Relaxed structures: SiC

Films of SiC were cut with (10-10) or (11-20) faces. Hydrogen caps every broken bond. The in-plane lattice was held at the bulk's, and all atoms relaxed.

The (11-20) surface of SiC (P63mc), 12.3 Å film, hydrogen-capped, relaxed in PBEsol (VASP):
40
Lattice="5.0515 0 0 0 5.3299 0 0 0 26.165" pbc="T T F"
H 2.076 1.591 6.466
H 4.602 3.739 6.466
H 4.779 1.396 6.822
H 2.253 3.934 6.822
Si 2.536 0.882 7.713
C 4.412 0.872 7.726
Si 0.01 4.448 7.713
C 1.886 4.458 7.726
C 1.891 1.778 9.235
Si 5.05 1.782 9.239
Si 2.524 3.548 9.239
C 4.417 3.552 9.235
Si 2.519 0.888 10.774
C 4.417 0.889 10.774
C 1.891 4.441 10.774
Si 5.045 4.442 10.774
C 1.89 1.777 12.312
Si 5.043 1.776 12.313
Si 2.517 3.554 12.313
C 4.416 3.553 12.312
Si 2.517 0.889 13.852
C 4.416 0.888 13.853
C 1.89 4.442 13.853
Si 5.043 4.441 13.852
C 1.891 1.776 15.391
Si 5.045 1.777 15.391
Si 2.519 3.553 15.391
C 4.417 3.554 15.391
Si 2.524 0.883 16.926
C 4.417 0.887 16.93
C 1.891 4.443 16.93
Si 5.05 4.447 16.926
C 1.886 1.793 18.439
C 4.412 3.537 18.439
Si 0.01 1.783 18.452
Si 2.536 3.547 18.452
H 2.253 1.269 19.343
H 4.779 4.061 19.343
H 4.602 1.074 19.699
H 2.076 4.256 19.699
